Tetragonal BaPtCd3 from first principles

BaPtCd3 was modelled from BaPtIn3 (I4mm) by replacing In by Cd.

We optimised the atoms and lattice with plane-wave r2SCAN in our DFT code, keeping the symmetry. For comparison we relaxed it with the hybrid HSE06 (our DFT code), PBEsol (our DFT code) and the machine-learned potential SevenNet-l3i5.

Computing times, on virtual CPUs of a shared AMD EPYC server
Method | k-points | One run
r2SCAN (our DFT code) | 8×8×8 | 75 s on 1 CPU
r2SCAN (GPAW) | 8×8×8 | not given
PBEsol (our DFT code) | 8×8×8 | 41 s on 1 CPU
r2SCAN+D3(BJ) (our DFT code) | 8×8×8 | 40 s on 1 CPU
TM (VASP) | 8×8×8 | not given
HSE06 (our DFT code) | 7×7×7 | 64 s on 6 CPUs
SevenNet-l3i5 | n/a | under 1 s on 1 CPU
One run is the wall time to compute the 5-atom cell from scratch, at fixed geometry with those k-points, plus any analysis of its bands, orbitals and charges, which differs between methods.

HSE06 tends to make a metal's bands too wide and its moments too large, so a GGA is often nearer to measurement. The density of states is a broadened average over interpolated bands, and can be 20% or more from the value at the Fermi level itself.

Formation energy (eV/atom): r2SCAN gives −0.466, HSE06 gives −0.452, PBEsol gives −0.386, SevenNet-l3i5 gives −0.451
Volume per atom (Å³): r2SCAN gives 26.01, HSE06 gives 26.57, PBEsol gives 25.00, SevenNet-l3i5 gives 26.79
Bulk modulus (GPa): HSE06 gives 46, PBEsol gives 55, SevenNet-l3i5 gives 44
Density of states at E_F (states/eV per atom): r2SCAN gives 0.47, HSE06 gives 0.41, PBEsol gives 0.49
Shear modulus (GPa): SevenNet-l3i5 gives 14
Debye temperature from elasticity (K): SevenNet-l3i5 gives 145
Highest phonon at Γ (cm⁻¹): r2SCAN gives 140, HSE06 gives 141, PBEsol gives 147, SevenNet-l3i5 gives 144

It has no band gap in r2SCAN. It has none in HSE06 either.

At 0 K, r2SCAN finds no imaginary vibration at the zone centre.

The crystal is tetragonal, I4mm (No. 107), with a = 4.547 Å, c = 12.580 Å. Its sites are Cd 2a (0, 0, 0.3946), 4b (0, 1/2, 0.2452); Ba 2a (0, 0, 0.0166); Pt 2a (0, 0, 0.6114).